Orthorhombic Cr3MoO12 from first principles

Cr3MoO12 was modelled from W3MoO12 (Pmm2; itself made from WO3 by substitution) by replacing W by Cr.

Structure relaxed by PBEsol in a DFT program.

Computing times, on virtual CPUs of a shared Intel Xeon (Granite Rapids) server
Method | k-points | One run
PBEsol | 6×3×8 | 2.5 min on 1 CPU
r2SCAN | 6×3×8 | 1.8 min on 1 CPU
One run is the wall time to compute the 16-atom cell from scratch, at fixed geometry with those k-points, plus any analysis of its bands, orbitals and charges, which differs between methods.

The cell's proportions changed by 22% as it relaxed. A machine-learned potential finds that this structure, once disturbed, distorts and gains at least 85 meV per atom. The properties listed below are for a state with no moment on Cr. The density of states is a broadened average over interpolated bands, and can be 20% or more from the value at the Fermi level itself.

data_Cr3MoO12
_symmetry_space_group_name_H-M 'Pmm2'
_symmetry_Int_Tables_number 25
_cell_length_a 4.939
_cell_length_b 9.883
_cell_length_c 4.497
_cell_angle_alpha 90
_cell_angle_beta 90
_cell_angle_gamma 90
loop_
_atom_site_label
_atom_site_fract_x
_atom_site_fract_y
_atom_site_fract_z
O1 0 0 0.437
O2 0.5 0.2451 0.5534
O3 0.249 0.1221 0.992
O4 0 0.5 0.4771
O5 0.2584 0.368 0.0052
Mo1 0 0.5 0.1004
Cr1 0 0 0.0907
Cr2 0.5 0.2421 0.8995

Property | PBEsol
Formation energy (eV/atom) | −1.609
Volume per atom (Å³) | 13.72
Density of states within 0.4 eV of E_F (states/eV per atom) | 0.18

It has no band gap in PBEsol, and the states at the Fermi level are mainly O p. The machine-learned potential CHGNet 0.3.0 has no result, as it relaxes the crystal to another structure.